Relaxed structures: MgTa2O6

In MgTa2O6, one O atom in 24 (site 1 of 2) was replaced by C, Si or Ge. All runs used one cell of 36 atoms, in which the atoms and the lattice relaxed.

MgTa2O6 (P42/mnm), relaxed in r2SCAN+D3(BJ)-ATM:
{"group": "P4_2/mnm", "cell": {"a": 4.715, "c": 9.179}, "sites": [["Mg", "2a", 0, 0, 0], ["O", "4f", 0.1898, 0.8102, 0.5], ["O", "8j", 0.2022, 0.7978, 0.1753], ["Ta", "4e", 0, 0, 0.3322]]}

C substituting for O (site 1 of 2) in MgTa2O6 (P42/mnm), 1 in 24, spin-polarized, relaxed in HSE06:
{"group": "Imm2", "cell": {"a": 6.683, "b": 18.386, "c": 6.746}, "sites": [["C", "2a", 0, 0, 0.2917], ["Mg", "2a", 0, 0, 0.9803], ["Mg", "2b", 0, 0.5, 0.9981], ["Mg", "4d", 0, 0.2507, 0.5019], ["O", "2a", 0, 0, 0.6918], ["O", "2b", 0, 0.5, 0.3123], ["O", "2b", 0, 0.5, 0.6852], ["O", "4d", 0, 0.1624, 0.3002], ["O", "4d", 0, 0.1631, 0.7068], ["O", "4d", 0, 0.3384, 0.2954], ["O", "4d", 0, 0.3391, 0.7036], ["O", "8e", 0.1882, 0.2507, 0.0011], ["O", "8e", 0.203, 0.4123, 0.0005], ["O", "8e", 0.2037, 0.0901, 0.9949], ["Ta", "4d", 0, 0.0854, 0.5116], ["Ta", "4d", 0, 0.1662, 0.0094], ["Ta", "4d", 0, 0.334, 0.9999], ["Ta", "4d", 0, 0.4159, 0.4985]]}

C substituting for O (site 1 of 2) in MgTa2O6 (P42/mnm), 1 in 24, spin-polarized, relaxed in PBEsol:
{"group": "Imm2", "cell": {"a": 6.689, "b": 18.362, "c": 6.746}, "sites": [["C", "2a", 0, 0, 0.7062], ["Mg", "2a", 0, 0, 0.0185], ["Mg", "2b", 0, 0.5, 0.0019], ["Mg", "4d", 0, 0.2505, 0.4982], ["O", "2a", 0, 0, 0.3065], ["O", "2b", 0, 0.5, 0.3133], ["O", "2b", 0, 0.5, 0.6893], ["O", "4d", 0, 0.1629, 0.6999], ["O", "4d", 0, 0.163, 0.2924], ["O", "4d", 0, 0.3385, 0.705], ["O", "4d", 0, 0.3388, 0.2967], ["O", "8e", 0.1895, 0.2506, 0.9992], ["O", "8e", 0.2031, 0.4125, 0.0005], ["O", "8e", 0.2036, 0.0896, 0.0033], ["Ta", "4d", 0, 0.0848, 0.4905], ["Ta", "4d", 0, 0.1663, 0.9912], ["Ta", "4d", 0, 0.3338, 0.0009], ["Ta", "4d", 0, 0.416, 0.5014]]}

C substituting for O (site 1 of 2) in MgTa2O6 (P42/mnm), 1 in 24, spin-polarized, relaxed in r2SCAN:
{"group": "Imm2", "cell": {"a": 6.685, "b": 18.393, "c": 6.747}, "sites": [["C", "2a", 0, 0, 0.293], ["Mg", "2a", 0, 0, 0.9811], ["Mg", "2b", 0, 0.5, 0.9981], ["Mg", "4d", 0, 0.2506, 0.5018], ["O", "2a", 0, 0, 0.6933], ["O", "2b", 0, 0.5, 0.3109], ["O", "2b", 0, 0.5, 0.6863], ["O", "4d", 0, 0.1628, 0.3002], ["O", "4d", 0, 0.1633, 0.707], ["O", "4d", 0, 0.3382, 0.2955], ["O", "4d", 0, 0.3387, 0.7032], ["O", "8e", 0.1893, 0.2506, 0.0009], ["O", "8e", 0.2028, 0.4126, 0.0002], ["O", "8e", 0.2034, 0.0896, 0.9954], ["Ta", "4d", 0, 0.0851, 0.5108], ["Ta", "4d", 0, 0.1662, 0.0091], ["Ta", "4d", 0, 0.3339, 0.9995], ["Ta", "4d", 0, 0.4159, 0.4984]]}

C substituting for O (site 1 of 2) in MgTa2O6 (P42/mnm), 1 in 24, spin-polarized, relaxed in r2SCAN+D3(BJ)-ATM:
{"group": "Imm2", "cell": {"a": 6.671, "b": 18.368, "c": 6.733}, "sites": [["C", "2a", 0, 0, 0.293], ["Mg", "2a", 0, 0, 0.9813], ["Mg", "2b", 0, 0.5, 0.9982], ["Mg", "4d", 0, 0.2506, 0.5018], ["O", "2a", 0, 0, 0.6937], ["O", "2b", 0, 0.5, 0.3105], ["O", "2b", 0, 0.5, 0.6867], ["O", "4d", 0, 0.163, 0.3004], ["O", "4d", 0, 0.1635, 0.7069], ["O", "4d", 0, 0.338, 0.2956], ["O", "4d", 0, 0.3386, 0.703], ["O", "8e", 0.1897, 0.2506, 0.0009], ["O", "8e", 0.2026, 0.4127, 0.0001], ["O", "8e", 0.2032, 0.0894, 0.9954], ["Ta", "4d", 0, 0.0851, 0.5109], ["Ta", "4d", 0, 0.1663, 0.009], ["Ta", "4d", 0, 0.3339, 0.9995], ["Ta", "4d", 0, 0.416, 0.4984]]}

Si substituting for O (site 1 of 2) in MgTa2O6 (P42/mnm), 1 in 24, relaxed in HSE06:
36
Lattice="-4.8324 4.7708 -0.0141 -4.7735 -4.7101 0.1406 4.6819 -0.179 9.2396" pbc="T T T"
O -3.047 1.386 0.017
O -1.661 -1.506 0.118
Mg -1.161 0.347 0.09
O -6.292 -1.382 0.172
Ta -2.554 -2.673 1.559
O -3.868 -1.019 1.693
O -5.669 0.983 1.722
Ta -2.523 2.441 1.668
O -4.009 3.578 1.764
O -1.143 0.955 1.898
Ta -4.744 -0.032 3.028
O -3.436 -3.465 3.118
O -1.516 -1.545 3.073
O -6.271 -1.342 3.147
Ta -0.175 -0.176 3.144
O -3.382 1.394 3.118
Mg -2.487 -2.438 4.64
O -3.925 -0.896 4.713
O 0.861 -0.939 4.711
O -0.971 0.799 4.709
O -5.742 0.908 4.731
Mg -2.431 2.337 4.659
Ta -4.861 0.042 6.113
Ta -0.005 0.001 6.219
O -1.363 3.255 6.202
O -3.405 1.364 6.307
O 1.327 1.477 6.259
O -1.462 -1.425 6.384
O -1.07 -3.813 7.641
O 1.004 -1.001 7.609
O -0.91 0.962 7.651
Ta -2.39 2.388 7.682
Ta -2.363 -2.356 7.761
O -3.747 -0.792 7.919
Si -3.448 0.43 9.081
Mg -0.049 -0.113 9.284

Si substituting for O (site 1 of 2) in MgTa2O6 (P42/mnm), 1 in 24, relaxed in PBEsol:
36
Lattice="-4.8251 4.7576 -0.0061 -4.7758 -4.7066 0.1418 4.6704 -0.1676 9.2271" pbc="T T T"
O -1.66 -1.508 0.132
Mg -1.14 0.345 0.098
O -6.31 -1.357 0.178
Ta -2.546 -2.649 1.581
O -3.864 -1.028 1.701
O -5.674 0.991 1.72
Ta -2.53 2.451 1.661
O -4.034 3.587 1.736
O -1.137 0.978 1.906
Ta -4.748 -0.026 3.042
O -3.44 -3.475 3.12
O -1.53 -1.547 3.064
O -6.287 -1.322 3.147
Ta -0.175 -0.165 3.15
O -3.386 1.403 3.107
Mg -2.491 -2.439 4.65
O -3.92 -0.907 4.707
O 0.861 -0.946 4.704
O -0.986 0.804 4.704
O -5.741 0.916 4.725
Mg -2.429 2.337 4.659
Ta -4.859 0.034 6.119
Ta -0.02 -0.019 6.219
O 1.317 1.471 6.246
O -1.368 3.25 6.193
O -3.395 1.35 6.309
O -1.477 -1.423 6.37
O -1.059 -3.795 7.633
O 0.999 -1 7.6
O -0.899 0.966 7.656
Ta -2.377 2.376 7.685
Ta -2.39 -2.361 7.753
O -3.769 -0.804 7.905
Si -3.439 0.42 9.078
O 1.629 1.203 9.239
Mg -0.051 -0.12 9.279

Si substituting for O (site 1 of 2) in MgTa2O6 (P42/mnm), 1 in 24, relaxed in r2SCAN:
36
Lattice="-4.8278 4.7664 -0.0131 -4.7732 -4.7102 0.1403 4.679 -0.1754 9.2534" pbc="T T T"
O -3.052 1.379 0.018
O -1.659 -1.514 0.124
Mg -1.187 0.345 0.088
O -6.278 -1.389 0.173
Ta -2.549 -2.668 1.578
O -3.857 -1.022 1.694
O -5.666 0.984 1.72
Ta -2.529 2.445 1.67
O -4.017 3.581 1.757
O -1.142 0.953 1.9
Ta -4.739 -0.033 3.036
O -3.434 -3.468 3.13
O -1.517 -1.551 3.089
O -3.379 1.397 3.121
O -6.271 -1.339 3.152
Ta -0.181 -0.169 3.155
Mg -2.489 -2.438 4.66
O -3.918 -0.902 4.715
O 0.872 -0.945 4.719
O -0.973 0.802 4.716
O -5.745 0.914 4.734
Mg -2.418 2.341 4.671
Ta -4.861 0.044 6.119
Ta 0.008 -0.01 6.23
O -1.362 3.25 6.196
O -3.396 1.36 6.303
O 1.326 1.482 6.264
O -1.464 -1.423 6.387
O 1.01 -1 7.622
O -1.073 -3.813 7.65
O -0.899 0.959 7.67
Ta -2.37 2.373 7.696
Ta -2.367 -2.346 7.774
O -3.754 -0.792 7.938
Si -3.472 0.451 9.089
Mg -0.046 -0.119 9.297

Si substituting for O (site 1 of 2) in MgTa2O6 (P42/mnm), 1 in 24, relaxed in r2SCAN+D3(BJ)-ATM:
36
Lattice="-4.8154 4.7531 -0.0111 -4.7636 -4.6996 0.1388 4.6675 -0.1705 9.2407" pbc="T T T"
O -1.652 -1.508 0.127
Mg -1.173 0.346 0.092
O -6.264 -1.383 0.172
Ta -2.546 -2.661 1.574
O -3.849 -1.021 1.69
O -5.65 0.985 1.714
Ta -2.523 2.441 1.667
O -4.016 3.571 1.746
O -1.139 0.956 1.9
Ta -4.73 -0.032 3.033
O -3.426 -3.464 3.128
O -1.517 -1.549 3.087
O -3.372 1.396 3.119
O -6.263 -1.33 3.151
Ta -0.179 -0.171 3.152
Mg -2.484 -2.434 4.653
O -3.906 -0.903 4.708
O 0.871 -0.944 4.713
O -0.976 0.804 4.71
O -5.732 0.914 4.727
Mg -2.415 2.336 4.665
Ta -4.845 0.043 6.111
Ta 0 -0.007 6.222
O 1.322 1.48 6.25
O -1.355 3.242 6.188
O -3.385 1.358 6.295
O -1.465 -1.419 6.376
O -1.07 -3.804 7.639
O 1.005 -0.994 7.615
O -0.892 0.961 7.666
Ta -2.364 2.375 7.687
Ta -2.367 -2.344 7.762
O -3.749 -0.791 7.928
Si -3.461 0.449 9.077
Mg -0.046 -0.117 9.285
O 1.624 1.202 9.258

Ge substituting for O (site 1 of 2) in MgTa2O6 (P42/mnm), 1 in 24, relaxed in HSE06:
36
Lattice="-4.829 4.785 -0.0001 -4.7676 -4.7218 0 4.7984 -0.0317 9.3616" pbc="T T T"
O -3.873 -0.858 1.598
O -5.785 1.129 1.629
Ta -2.251 2.332 1.634
Ta -2.462 -2.099 1.677
O -0.995 0.967 1.801
O -3.84 3.647 1.89
O -6.197 -1.306 2.987
O -3.34 1.412 3.025
O -3.353 -3.242 3.138
Ta -4.895 0.239 3.106
O -1.408 -1.359 3.175
Ta 0.132 -0.014 3.166
O -3.91 -0.789 4.608
O -5.702 0.993 4.636
Mg -2.401 -2.3 4.702
O -0.903 0.962 4.723
Mg -2.431 2.454 4.658
O 0.888 -0.821 4.752
Ta -4.666 0.017 6.193
O -3.384 1.512 6.219
O -1.439 3.393 6.184
Ta -0.097 0.206 6.253
O 1.458 1.381 6.334
O -1.399 -1.338 6.372
O -3.809 -1.107 7.469
O -0.965 -3.787 7.558
Ta -2.221 -2.423 7.725
O -0.988 1.097 7.731
Ta -2.492 2.653 7.681
O 0.926 -0.889 7.761
O -1.479 -1.479 9.36
O 3.171 -1.495 9.36
Mg -0.056 0.085 9.36
Ge -3.68 1.015 9.359
O 1.402 1.664 9.36
Mg 0.256 3.376 9.361

Ge substituting for O (site 1 of 2) in MgTa2O6 (P42/mnm), 1 in 24, relaxed in PBEsol:
36
Lattice="-4.8271 4.7686 -0.0001 -4.7747 -4.7146 -0.0002 4.8012 -0.0268 9.3369" pbc="T T T"
Mg -4.566 3.343 -0.001
O -3.897 -0.879 1.594
O -5.788 1.139 1.614
Ta -2.245 2.329 1.621
Ta -2.467 -2.121 1.669
O -0.95 0.978 1.758
O -3.833 3.637 1.877
O -6.208 -1.299 2.989
O -3.325 1.393 3.003
O -3.347 -3.245 3.144
Ta -4.888 0.223 3.103
O -1.422 -1.331 3.156
Ta 0.122 -0.008 3.154
O -3.914 -0.804 4.584
O -5.701 1.007 4.629
Mg -2.427 2.455 4.64
Mg -2.401 -2.286 4.694
O 0.887 -0.831 4.75
O -0.9 0.98 4.705
Ta -4.678 0.02 6.18
Ta -0.086 0.196 6.231
O -3.373 1.497 6.191
O -1.449 3.41 6.178
O -1.407 -1.326 6.345
O 1.476 1.366 6.33
O -3.807 -1.105 7.457
O -0.925 -3.764 7.576
Ta -2.219 -2.412 7.713
O 0.905 -0.906 7.739
O -0.987 1.112 7.72
Ta -2.492 2.622 7.666
O 3.146 -1.461 9.336
O -1.498 -1.443 9.335
Mg -0.052 0.078 9.335
Ge -3.719 0.98 9.335
O 1.414 1.635 9.336

Ge substituting for O (site 1 of 2) in MgTa2O6 (P42/mnm), 1 in 24, relaxed in r2SCAN:
36
Lattice="-4.8299 4.7813 -0.0001 -4.769 -4.7187 0.0002 4.7994 -0.0316 9.3635" pbc="T T T"
O -3.883 -0.859 1.593
O -5.787 1.135 1.622
Ta -2.247 2.326 1.631
Ta -2.465 -2.099 1.673
O -0.981 0.964 1.783
O -3.843 3.641 1.884
O -6.203 -1.306 2.997
O -3.334 1.407 3.028
O -3.353 -3.243 3.142
Ta -4.899 0.239 3.108
O -1.416 -1.35 3.178
Ta 0.131 -0.019 3.168
O -3.909 -0.799 4.605
O -5.707 1.003 4.637
Mg -2.402 -2.297 4.703
O -0.908 0.972 4.724
Mg -2.431 2.454 4.657
O 0.891 -0.831 4.756
Ta -4.667 0.012 6.193
O -3.383 1.507 6.219
O -1.445 3.4 6.183
Ta -0.099 0.207 6.253
O 1.465 1.375 6.332
O -1.403 -1.338 6.365
O -3.812 -1.109 7.477
O -0.95 -3.786 7.579
Ta -2.216 -2.425 7.73
O -0.987 1.103 7.739
Ta -2.495 2.651 7.688
O 0.916 -0.891 7.768
O -1.482 -1.464 9.363
O 3.174 -1.472 9.363
Mg -0.056 0.085 9.362
Ge -3.683 1.011 9.362
O 1.402 1.649 9.362
Mg 0.257 3.363 9.362

Ge substituting for O (site 1 of 2) in MgTa2O6 (P42/mnm), 1 in 24, relaxed in r2SCAN+D3(BJ)-ATM:
36
Lattice="-4.8201 4.7656 0.0001 -4.7622 -4.706 0.0002 4.7909 -0.0298 9.3501" pbc="T T T"
O -3.884 -0.858 1.59
O -5.774 1.135 1.616
Ta -2.242 2.317 1.628
Ta -2.46 -2.092 1.67
O -0.974 0.957 1.771
O -3.838 3.624 1.88
O -6.195 -1.303 2.995
O -3.323 1.398 3.026
O -3.346 -3.235 3.139
Ta -4.89 0.236 3.104
O -1.415 -1.344 3.177
Ta 0.131 -0.018 3.164
O -3.902 -0.802 4.596
O -5.697 1.002 4.633
Mg -2.427 2.446 4.65
Mg -2.398 -2.29 4.698
O -0.906 0.973 4.715
O 0.889 -0.832 4.752
Ta -4.661 0.011 6.184
Ta -0.099 0.207 6.244
O -3.376 1.501 6.209
O -1.444 3.391 6.171
O 1.468 1.369 6.321
O -1.403 -1.333 6.353
O -3.809 -1.111 7.468
O -0.946 -3.778 7.576
Ta -2.213 -2.418 7.72
O -0.983 1.105 7.732
Ta -2.489 2.644 7.677
O 0.908 -0.888 7.758
O -1.483 -1.454 9.349
O 3.164 -1.455 9.349
Mg -0.056 0.087 9.349
Ge -3.672 1.004 9.349
O 1.402 1.64 9.349
Mg 0.254 3.35 9.349
